La2Pd2Sn (Immm)

The starting structure is a calculated one from the Alexandria database (agm002234193).

Method
Structure relaxed by r2SCAN in a DFT program. Relaxed separately: the hybrid HSE06.

Computing times, on virtual CPUs of a shared AMD EPYC server
Method | k-points | One run
r2SCAN | 11×11×11 | 1.7 min on 1 CPU
r2SCAN+rVV10+SOC | 11×11×11 | 54 s on 4 CPUs
HSE06 | 9×9×9 | 39 s on 12 CPUs
HISS+SOC | 9×9×9 | 4 min on 16 CPUs
One run is the wall time to compute the 5-atom cell from scratch, at fixed geometry with those k-points, plus any analysis of its bands, orbitals and charges, which differs between methods.

The plasma energy is the unscreened one, from the bands' slopes on the Fermi surface, which was sampled on a fine grid of its own, and not on the k-mesh. It is not the plasmon's energy, which is shifted by transitions between bands. Among metals that have been measured, Drude fits to optical data mostly come within 10% of such values for simple and noble metals. They are up to about 40% lower for transition metals and their compounds, and lower still for strongly correlated ones. The mean over directions is a root mean square. The resistivity is only the part that phonons cause in a perfect, ordered crystal, by the Boltzmann equation with harmonic phonons and no thermal expansion. In tests, half of 74 compounds measured 1.1 to 2 times r2SCAN's value, or 1.2 to 2.1 times PBEsol's, in part from their defects. A quarter measured more, carbides often several times as much, and a few about a third less than was computed. The mean over directions is the inverse of the mean conductivity, and is near a polycrystal's value. HSE06 tends to make a metal's bands too wide and its moments too large, so a GGA is often nearer to measurement.

Properties
Formation energy (eV/atom): r2SCAN gives −0.963, HSE06 gives −1.073
Volume per atom (Å³): r2SCAN gives 24.45, HSE06 gives 24.42
Resistivity from phonons at 300 K (mean over directions), in μΩ cm: r2SCAN gives 49.0
Drude plasma energy (mean over directions), in eV: r2SCAN gives 2.39

It has no band gap in r2SCAN. It has none in HSE06 or HISS+SOC either.

Stability
At 0 K, r2SCAN finds no imaginary vibration in a supercell of 320 atoms.

Structure
The crystal is orthorhombic (Immm). Its primitive cell in extended XYZ format, in Å:
5
Lattice="-2.3672 3.0106 4.2884 2.3672 -3.0106 4.2884 2.3672 3.0106 -4.2884" pbc="T T T"
Pd 0 1.643 0
Pd 0 4.378 0
Sn 2.367 0 0
La 0 0 2.538
La 0 0 6.038